Monoclinic Pb4Cd2SeS3Te2 from first principles

Pb4Cd2SeS3Te2 was built from Pb2SnSe2Te (P3m1; itself made from PbSe by substitution) by replacing Sn by Cd, then replacing 75% of the Se by S in an ordered pattern.

We optimised the atoms and lattice with plane-wave r2SCAN in our DFT code, keeping the symmetry. We then ran the hybrid HSE06 (VASP) on the result. For comparison we relaxed it with PBEsol (our DFT code).

Computing times, on virtual CPUs of a shared AMD EPYC server
Method | k-points | One run
r2SCAN (our DFT code) | 6×6×6 | 3.3 min on 2 CPUs
PBEsol (our DFT code) | 6×6×6 | 3.4 min on 1 CPU
HSE06 (VASP) | 3×3×3 | not given
One run is the wall time to compute the 12-atom cell from scratch, at fixed geometry with those k-points, plus any analysis of its bands, orbitals and charges, which differs between methods.

Spin-orbit coupling is left out of the properties listed below, though the crystal holds Pb and Te. The formation energy's elemental references include the S8 molecule.

data_Pb4Cd2SeS3Te2
_symmetry_space_group_name_H-M 'Cm'
_symmetry_Int_Tables_number 8
_cell_length_a 22.244
_cell_length_b 4.261
_cell_length_c 7.371
_cell_angle_alpha 90
_cell_angle_beta 109.27
_cell_angle_gamma 90
loop_
_atom_site_label
_atom_site_fract_x
_atom_site_fract_y
_atom_site_fract_z
S1 0.4235 0 0.0871
S2 0.9252 0 0.5968
Se1 0.255 0 0.2535
S3 0.7598 0 0.7627
Cd1 0.9878 0 0.9841
Cd2 0.4861 0 0.4896
Te1 0.5772 0 0.911
Te2 0.0699 0 0.4021
Pb1 0.8385 0 0.1628
Pb2 0.3374 0 0.6783
Pb3 0.1711 0 0.8323
Pb4 0.6686 0 0.3398

Property | r2SCAN | HSE06 | PBEsol
Band gap (eV) | 0.67 | 0.90 | 0.31
Formation energy (eV/atom) | −0.586 | n/a | −0.447
Volume per atom (Å³) | 27.48 | n/a | 26.43
Bulk modulus (GPa) | n/a | n/a | 58

In r2SCAN the gap is indirect; the valence edge is mainly S p, Te p and Pb s; the conduction edge is mainly Pb p and Cd s.

At 0 K, r2SCAN finds no imaginary vibration at the zone centre. Its r2SCAN energy of mixing from Pb2CdSe2Te and Pb2CdS2Te in the P3m1 structure is +4 meV/atom.